Relaxed structures: Ca2TiPt3Si4

One point defect at a time was put into Ca2TiPt3Si4: Si vacancy (site 1 of 3); Si vacancy (site 2 of 3). The perfect cell has 40 atoms. Its lattice was held, and the atoms relaxed.

A neutral Si vacancy (site 1 of 3) in Ca2TiPt3Si4 (P-4m2), 40-atom cell, relaxed in r2SCAN:
{"group": "I-4m2", "cell": {"a": 8.219, "c": 21.005}, "sites": [["Ca", "8i", 0, 0.2478, 0.127], ["Ca", "8i", 0, 0.2516, 0.6282], ["Pt", "2a", 0, 0, 0], ["Pt", "2b", 0, 0, 0.5], ["Pt", "4f", 0, 0.5, 0.0003], ["Pt", "8i", 0, 0.2441, 0.8102], ["Pt", "8i", 0, 0.2524, 0.312], ["Si", "2c", 0, 0.5, 0.25], ["Si", "4e", 0, 0, 0.2538], ["Si", "8h", 0.2472, 0.2528, 0.75], ["Si", "8i", 0, 0.249, 0.4291], ["Si", "8i", 0, 0.2529, 0.9281], ["Ti", "8g", 0.2491, 0.2491, 0]]}

A neutral Si vacancy (site 1 of 3) in Ca2TiPt3Si4 (P-4m2), 40-atom cell, relaxed in PBEsol:
{"group": "I-4m2", "cell": {"a": 8.168, "c": 20.934}, "sites": [["Ca", "8i", 0, 0.2471, 0.6267], ["Ca", "8i", 0, 0.2509, 0.1276], ["Pt", "2a", 0, 0, 0], ["Pt", "2b", 0, 0, 0.5], ["Pt", "4f", 0, 0.5, 0.5005], ["Pt", "8i", 0, 0.2469, 0.3107], ["Pt", "8i", 0, 0.2522, 0.8123], ["Si", "2d", 0, 0.5, 0.75], ["Si", "4e", 0, 0, 0.2472], ["Si", "8h", 0.2471, 0.2529, 0.25], ["Si", "8i", 0, 0.2495, 0.9289], ["Si", "8i", 0, 0.2533, 0.428], ["Ti", "8g", 0.2491, 0.2491, 0.5]]}

A neutral Si vacancy (site 2 of 3) in Ca2TiPt3Si4 (P-4m2), 40-atom cell, relaxed in r2SCAN:
{"group": "I-4m2", "cell": {"a": 8.219, "c": 21.005}, "sites": [["Ca", "8i", 0, 0.2493, 0.1216], ["Ca", "8i", 0, 0.2498, 0.6234], ["Pt", "8h", 0.25, 0.25, 0.25], ["Pt", "8i", 0, 0.247, 0.438], ["Pt", "8i", 0, 0.2596, 0.9394], ["Si", "2b", 0, 0, 0.5], ["Si", "4f", 0, 0.5, 0.0033], ["Si", "8g", 0.2469, 0.2469, 0], ["Si", "8i", 0, 0.2501, 0.3209], ["Si", "8i", 0, 0.2505, 0.8221], ["Ti", "2c", 0, 0.5, 0.25], ["Ti", "2d", 0, 0.5, 0.75], ["Ti", "4e", 0, 0, 0.249]]}

A neutral Si vacancy (site 2 of 3) in Ca2TiPt3Si4 (P-4m2), 40-atom cell, relaxed in PBEsol:
{"group": "I-4m2", "cell": {"a": 8.168, "c": 20.934}, "sites": [["Ca", "8i", 0, 0.2495, 0.3737], ["Ca", "8i", 0, 0.2504, 0.8722], ["Pt", "8g", 0.2499, 0.2499, 0], ["Pt", "8i", 0, 0.2425, 0.689], ["Pt", "8i", 0, 0.2529, 0.1876], ["Si", "2c", 0, 0.5, 0.25], ["Si", "4e", 0, 0, 0.2472], ["Si", "8h", 0.2469, 0.2531, 0.75], ["Si", "8i", 0, 0.2493, 0.5722], ["Si", "8i", 0, 0.2501, 0.071], ["Ti", "2a", 0, 0, 0], ["Ti", "2b", 0, 0, 0.5], ["Ti", "4f", 0, 0.5, 0.5011]]}
